Relaxed structures: Al2Cu

One point defect at a time was put into strained Al2Cu: Al vacancy; Cu interstitial; H interstitial. The perfect cell has 27 atoms. Its lattice was held, and the atoms relaxed.

Al2Cu (P-3m1), under +2% of biaxial strain in the (0001) plane ({111} on the underlying cubic axes), relaxed in PBEsol (GPAW):
{"group": "P-3m1", "cell": {"a": 2.889, "c": 6.143}, "sites": [["Al", "2d", "1/3", "2/3", 0.8157], ["Cu", "1b", 0, 0, 0.5]]}

A neutral Al vacancy in Al2Cu (P-3m1), under +2% of biaxial strain in the (0001) plane ({111} on the underlying cubic axes), 27-atom cell, relaxed in PBEsol (GPAW):
{"group": "R3m", "cell": {"a": 8.666, "c": 18.429}, "sites": [["Al", "3a", 0, 0, 0.1791], ["Al", "3a", 0, 0, 0.5034], ["Al", "9b", 0.1091, 0.2181, 0.0518], ["Al", "9b", 0.1098, 0.2197, 0.717], ["Al", "9b", 0.111, 0.222, 0.3798], ["Al", "18c", 0.0063, 0.3381, 0.5055], ["Cu", "9b", 0.2117, 0.4235, 0.9444], ["Cu", "9b", 0.2192, 0.1096, 0.6094], ["Cu", "9b", 0.2214, 0.4429, 0.6126]]}

A neutral Cu interstitial in Al2Cu (P-3m1), under +2% of biaxial strain in the (0001) plane ({111} on the underlying cubic axes), 27-atom cell, relaxed in PBEsol (GPAW):
{"group": "R3m", "cell": {"a": 8.666, "c": 18.429}, "sites": [["Al", "3a", 0, 0, 0.155], ["Al", "3a", 0, 0, 0.4868], ["Al", "3a", 0, 0, 0.8271], ["Al", "9b", 0.2119, 0.1059, 0.2782], ["Al", "9b", 0.2126, 0.4252, 0.6133], ["Al", "9b", 0.2198, 0.1099, 0.6134], ["Al", "18c", 0.0012, 0.3286, 0.8283], ["Cu", "3a", 0, 0, 0.0253], ["Cu", "9b", 0.041, 0.5205, 0.7251], ["Cu", "9b", 0.0941, 0.5471, 0.0535], ["Cu", "9b", 0.1089, 0.2177, 0.7208]]}

A neutral H interstitial in Al2Cu (P-3m1), under +2% of biaxial strain in the (0001) plane ({111} on the underlying cubic axes), 27-atom cell, relaxed in PBEsol (GPAW):
{"group": "R3m", "cell": {"a": 8.666, "c": 18.429}, "sites": [["Al", "9b", 0.0899, 0.5449, 0.7258], ["Al", "9b", 0.1105, 0.5552, 0.3931], ["Al", "9b", 0.1107, 0.2214, 0.3927], ["Al", "9b", 0.2201, 0.1101, 0.9381], ["Al", "9b", 0.2216, 0.1108, 0.6033], ["Al", "9b", 0.2218, 0.4435, 0.9358], ["Cu", "3a", 0, 0, 0.1681], ["Cu", "3a", 0, 0, 0.4984], ["Cu", "3a", 0, 0, 0.8313], ["Cu", "18c", 0.0037, 0.3355, 0.4986], ["H", "3a", 0, 0, 0.0782]]}
